Relaxed structures: TiNbGaAl

In TiNbGaAl, one Al atom in 8 was replaced by Zn or Sn. All runs used one cell of 32 atoms, in which the atoms and the lattice relaxed.

TiNbGaAl (Pmmm), relaxed in r2SCAN+SOC:
{"group": "Pmmm", "cell": {"a": 3.905, "b": 4.01, "c": 4.088}, "sites": [["Al", "1g", 0, 0.5, 0.5], ["Ga", "1d", 0.5, 0, 0.5], ["Nb", "1f", 0.5, 0.5, 0], ["Ti", "1a", 0, 0, 0]]}

Zn substituting for Al in TiNbGaAl (Pmmm), 1 in 8, relaxed in r2SCAN:
{"group": "Fmmm", "cell": {"a": 8.165, "b": 15.607, "c": 16.032}, "sites": [["Al", "4a", 0, 0, 0], ["Al", "8c", 0, 0.25, 0.25], ["Al", "8h", 0, 0.25, 0], ["Al", "8i", 0, 0, 0.2497], ["Ga", "16m", 0, 0.1247, 0.1247], ["Ga", "16m", 0, 0.1248, 0.3752], ["Nb", "16k", 0.25, 0.1246, 0.25], ["Nb", "16o", 0.2492, 0.1254, 0.5], ["Ti", "16j", 0.25, 0.25, 0.1253], ["Ti", "16n", 0.2494, 0, 0.3757], ["Zn", "4b", 0, 0, 0.5]]}

Zn substituting for Al in TiNbGaAl (Pmmm), 1 in 8, relaxed in PBEsol:
{"group": "Fmmm", "cell": {"a": 8.156, "b": 15.421, "c": 15.926}, "sites": [["Al", "4a", 0, 0, 0], ["Al", "8c", 0, 0.25, 0.25], ["Al", "8h", 0, 0.2499, 0], ["Al", "8i", 0, 0, 0.2498], ["Ga", "16m", 0, 0.1245, 0.3753], ["Ga", "16m", 0, 0.1248, 0.1247], ["Nb", "16k", 0.25, 0.1246, 0.25], ["Nb", "16o", 0.2491, 0.1254, 0.5], ["Ti", "16j", 0.25, 0.25, 0.1253], ["Ti", "16n", 0.2498, 0, 0.3758], ["Zn", "4b", 0, 0, 0.5]]}

Zn substituting for Al in TiNbGaAl (Pmmm), 1 in 8, relaxed in r2SCAN+SOC:
{"group": "Fmmm", "cell": {"a": 8.165, "b": 15.612, "c": 16.029}, "sites": [["Al", "4a", 0, 0, 0], ["Al", "8c", 0, 0.25, 0.25], ["Al", "8h", 0, 0.2499, 0], ["Al", "8i", 0, 0, 0.2497], ["Ga", "16m", 0, 0.1247, 0.1247], ["Ga", "16m", 0, 0.1248, 0.3752], ["Nb", "16k", 0.25, 0.1246, 0.25], ["Nb", "16o", 0.2491, 0.1254, 0.5], ["Ti", "16j", 0.25, 0.25, 0.1253], ["Ti", "16n", 0.2494, 0, 0.3757], ["Zn", "4b", 0, 0, 0.5]]}

Zn substituting for Al in TiNbGaAl (Pmmm), 1 in 8, relaxed in HSE06:
{"group": "Fmmm", "cell": {"a": 8.161, "b": 15.605, "c": 16.026}, "sites": [["Al", "4a", 0, 0, 0], ["Al", "8c", 0, 0.25, 0.25], ["Al", "8h", 0, 0.2495, 0.5], ["Al", "8i", 0, 0, 0.2499], ["Ga", "16m", 0, 0.1246, 0.3755], ["Ga", "16m", 0, 0.1248, 0.125], ["Nb", "16k", 0.25, 0.1247, 0.25], ["Nb", "16o", 0.2495, 0.1255, 0], ["Ti", "16j", 0.25, 0.25, 0.1253], ["Ti", "16n", 0.25, 0, 0.1245], ["Zn", "4b", 0, 0, 0.5]]}

Sn substituting for Al in TiNbGaAl (Pmmm), 1 in 8, relaxed in r2SCAN:
{"group": "Fmmm", "cell": {"a": 8.198, "b": 15.774, "c": 16.038}, "sites": [["Al", "4a", 0, 0, 0], ["Al", "8c", 0, 0.25, 0.25], ["Al", "8h", 0, 0.2467, 0.5], ["Al", "8i", 0, 0, 0.2509], ["Ga", "16m", 0, 0.1252, 0.1264], ["Ga", "16m", 0, 0.1289, 0.3727], ["Nb", "16k", 0.25, 0.125, 0.25], ["Nb", "16o", 0.2419, 0.1267, 0], ["Sn", "4b", 0, 0, 0.5], ["Ti", "16j", 0.25, 0.25, 0.1254], ["Ti", "16n", 0.2473, 0, 0.126]]}

Sn substituting for Al in TiNbGaAl (Pmmm), 1 in 8, relaxed in PBEsol:
{"group": "Fmmm", "cell": {"a": 8.201, "b": 15.59, "c": 15.901}, "sites": [["Al", "4a", 0, 0, 0], ["Al", "8c", 0, 0.25, 0.25], ["Al", "8h", 0, 0.2474, 0.5], ["Al", "8i", 0, 0, 0.2507], ["Ga", "16m", 0, 0.1252, 0.1259], ["Ga", "16m", 0, 0.1288, 0.3723], ["Nb", "16k", 0.25, 0.1249, 0.25], ["Nb", "16o", 0.2438, 0.1268, 0], ["Sn", "4b", 0, 0, 0.5], ["Ti", "16j", 0.25, 0.25, 0.1254], ["Ti", "16n", 0.2476, 0, 0.126]]}

Sn substituting for Al in TiNbGaAl (Pmmm), 1 in 8, relaxed in r2SCAN+SOC:
{"group": "Fmmm", "cell": {"a": 8.203, "b": 15.768, "c": 16.033}, "sites": [["Al", "4a", 0, 0, 0], ["Al", "8c", 0, 0.25, 0.25], ["Al", "8h", 0, 0.2467, 0.5], ["Al", "8i", 0, 0, 0.2508], ["Ga", "16m", 0, 0.1252, 0.1264], ["Ga", "16m", 0, 0.1289, 0.3726], ["Nb", "16k", 0.25, 0.125, 0.25], ["Nb", "16o", 0.242, 0.1267, 0], ["Sn", "4b", 0, 0, 0.5], ["Ti", "16j", 0.25, 0.25, 0.1254], ["Ti", "16n", 0.2472, 0, 0.126]]}

Sn substituting for Al in TiNbGaAl (Pmmm), 1 in 8, relaxed in HSE06:
{"group": "Fmmm", "cell": {"a": 8.174, "b": 15.764, "c": 16.05}, "sites": [["Al", "4b", 0, 0, 0.5], ["Al", "8c", 0, 0.25, 0.25], ["Al", "8h", 0, 0.2462, 0], ["Al", "8i", 0, 0, 0.2493], ["Ga", "16m", 0, 0.1252, 0.3732], ["Ga", "16m", 0, 0.1286, 0.127], ["Nb", "16k", 0.25, 0.125, 0.25], ["Nb", "16o", 0.2405, 0.1265, 0.5], ["Sn", "4a", 0, 0, 0], ["Ti", "16j", 0.25, 0.25, 0.1252], ["Ti", "16n", 0.2474, 0, 0.3739]]}
